Relaxed structures: Lu2ScAlO6

In Lu2ScAlO6 at 4 GPa, every Lu atom was replaced by Y, In or La. Each began in the structure of Lu2ScAlO6, and the atoms and the lattice relaxed at 4 GPa within its symmetry.

Y2ScAlO6 (I4/m), at 4 GPa, relaxed in r2SCAN (VASP):
{"group": "I4/m", "cell": {"a": 5.355, "c": 7.637}, "sites": [["Al", "2a", 0, 0, 0], ["O", "4e", 0, 0, 0.2387], ["O", "8h", 0.1653, 0.312, 0], ["Sc", "2b", 0, 0, 0.5], ["Y", "4d", 0, 0.5, 0.25]]}

Y2ScAlO6 (I4/m), at 4 GPa, relaxed in PBEsol (VASP):
{"group": "I4/m", "cell": {"a": 5.333, "c": 7.612}, "sites": [["Al", "2a", 0, 0, 0], ["O", "4e", 0, 0, 0.2393], ["O", "8h", 0.1648, 0.3139, 0], ["Sc", "2b", 0, 0, 0.5], ["Y", "4d", 0, 0.5, 0.25]]}

In2ScAlO6 (I4/m), at 4 GPa, relaxed in r2SCAN (VASP):
{"group": "I4/m", "cell": {"a": 5.398, "c": 7.406}, "sites": [["Al", "2a", 0, 0, 0], ["In", "4d", 0, 0.5, 0.25], ["O", "4e", 0, 0, 0.2377], ["O", "8h", 0.1537, 0.3217, 0], ["Sc", "2b", 0, 0, 0.5]]}

In2ScAlO6 (I4/m), at 4 GPa, relaxed in PBEsol (VASP):
{"group": "I4/m", "cell": {"a": 5.389, "c": 7.404}, "sites": [["Al", "2a", 0, 0, 0], ["In", "4d", 0, 0.5, 0.25], ["O", "4e", 0, 0, 0.2384], ["O", "8h", 0.1543, 0.3222, 0], ["Sc", "2b", 0, 0, 0.5]]}

La2ScAlO6 (I4/m), at 4 GPa, relaxed in r2SCAN (VASP):
{"group": "I4/m", "cell": {"a": 5.481, "c": 7.845}, "sites": [["Al", "2a", 0, 0, 0], ["La", "4d", 0, 0.5, 0.25], ["O", "4e", 0, 0, 0.2393], ["O", "8h", 0.1848, 0.2933, 0], ["Sc", "2b", 0, 0, 0.5]]}

La2ScAlO6 (I4/m), at 4 GPa, relaxed in PBEsol (VASP):
{"group": "I4/m", "cell": {"a": 5.451, "c": 7.813}, "sites": [["Al", "2a", 0, 0, 0], ["La", "4d", 0, 0.5, 0.25], ["O", "4e", 0, 0, 0.2399], ["O", "8h", 0.183, 0.2963, 0], ["Sc", "2b", 0, 0, 0.5]]}
